Relaxed structures: Sc8Bi3AsTe4

In Sc8Bi3AsTe4, one Te atom in 8 (site 1 of 2) was replaced by P or I. All runs used one cell of 32 atoms, in which the atoms and the lattice relaxed.

P substituting for Te (site 1 of 2) in Sc8Bi3AsTe4 (R-3m), 1 in 8, relaxed in r2SCAN:
{"group": "R-3m", "cell": {"a": 8.294, "c": 40.485}, "sites": [["As", "6c", 0, 0, 0.2535], ["Bi", "18h", 0.0015, 0.5007, 0.2499], ["P", "3a", 0, 0, 0], ["Sc", "6c", 0, 0, 0.1246], ["Sc", "6c", 0, 0, 0.3751], ["Sc", "18h", 0.0202, 0.5101, 0.6272], ["Sc", "18h", 0.0294, 0.5147, 0.8793], ["Te", "3b", 0, 0, 0.5], ["Te", "9d", 0, 0.5, 0.5], ["Te", "9e", 0, 0.5, 0]]}

P substituting for Te (site 1 of 2) in Sc8Bi3AsTe4 (R-3m), 1 in 8, relaxed in PBEsol:
{"group": "R-3m", "cell": {"a": 8.191, "c": 39.921}, "sites": [["As", "6c", 0, 0, 0.2544], ["Bi", "18h", 0.0023, 0.5011, 0.2498], ["P", "3a", 0, 0, 0], ["Sc", "6c", 0, 0, 0.125], ["Sc", "6c", 0, 0, 0.3745], ["Sc", "18h", 0.0188, 0.5094, 0.6274], ["Sc", "18h", 0.0315, 0.5157, 0.8791], ["Te", "3b", 0, 0, 0.5], ["Te", "9d", 0, 0.5, 0.5], ["Te", "9e", 0, 0.5, 0]]}

I substituting for Te (site 1 of 2) in Sc8Bi3AsTe4 (R-3m), 1 in 8, relaxed in r2SCAN:
{"group": "R-3m", "cell": {"a": 8.351, "c": 40.971}, "sites": [["As", "6c", 0, 0, 0.2463], ["Bi", "18h", 0.0026, 0.5013, 0.7493], ["I", "3a", 0, 0, 0], ["Sc", "6c", 0, 0, 0.1241], ["Sc", "6c", 0, 0, 0.3756], ["Sc", "18h", 0.0164, 0.5082, 0.8777], ["Sc", "18h", 0.0436, 0.5218, 0.3802], ["Te", "3b", 0, 0, 0.5], ["Te", "9d", 0, 0.5, 0.5], ["Te", "9e", 0, 0.5, 0]]}

I substituting for Te (site 1 of 2) in Sc8Bi3AsTe4 (R-3m), 1 in 8, relaxed in PBEsol:
{"group": "R-3m", "cell": {"a": 8.249, "c": 40.324}, "sites": [["As", "6c", 0, 0, 0.2462], ["Bi", "18h", 0.0029, 0.5014, 0.7493], ["I", "3a", 0, 0, 0], ["Sc", "6c", 0, 0, 0.1248], ["Sc", "6c", 0, 0, 0.375], ["Sc", "18h", 0.0161, 0.508, 0.8772], ["Sc", "18h", 0.043, 0.5215, 0.3798], ["Te", "3b", 0, 0, 0.5], ["Te", "9d", 0, 0.5, 0.5], ["Te", "9e", 0, 0.5, 0]]}
